Monoclinic AlTa3C4 from first principles

AlTa3C4 was derived from ZrTa3C4 (C2/m; itself made from TaC by substitution) by replacing Zr by Al.

We optimised the atoms and lattice with plane-wave r2SCAN in VASP, keeping the symmetry. For comparison we relaxed it with PBEsol (VASP) and the machine-learned potential MACE-MPA-0.

Computing times, on virtual CPUs of a shared Intel Xeon server
Method | k-points | One run
r2SCAN (VASP) | 11×11×6 | 3.3 min on 4 CPUs
PBEsol (VASP) | 11×11×6 | 4.4 min on 1 CPU
MACE-MPA-0 | n/a | under 1 s on 1 CPU
One run is the wall time to compute the 8-atom cell from scratch, at fixed geometry with those k-points, plus any analysis of its bands, orbitals and charges, which differs between methods.

The formation energy's elemental references include diamond-cubic C. The density of states is a broadened average over interpolated bands, and can be 20% or more from the value at the Fermi level itself.

{"space_group": "C2/m (No. 12)", "abc_angstrom": [10.355, 3.122, 5.418], "angles": [90, 99.76, 90], "sites": [["C", "4i", 0.121, 0, 0.3787], ["C", "4i", 0.3754, 0, 0.1295], ["Al", "2d", 0, 0.5, 0.5], ["Ta", "2a", 0, 0, 0], ["Ta", "4i", 0.2464, 0, 0.746]]}

At 0 K, MACE-MPA-0 finds no imaginary vibration in a supercell of 64 atoms.

Formation energy (eV/atom): r2SCAN gives −0.519, PBEsol gives −0.438, MACE-MPA-0 gives −0.379
Volume per atom (Å³): r2SCAN gives 10.79, PBEsol gives 10.64, MACE-MPA-0 gives 10.94
Bulk modulus (GPa): MACE-MPA-0 gives 325
Density of states at E_F (states/eV per atom): r2SCAN gives 0.23, PBEsol gives 0.25

It has no band gap in r2SCAN, and the states at the Fermi level are mainly Ta d and C p.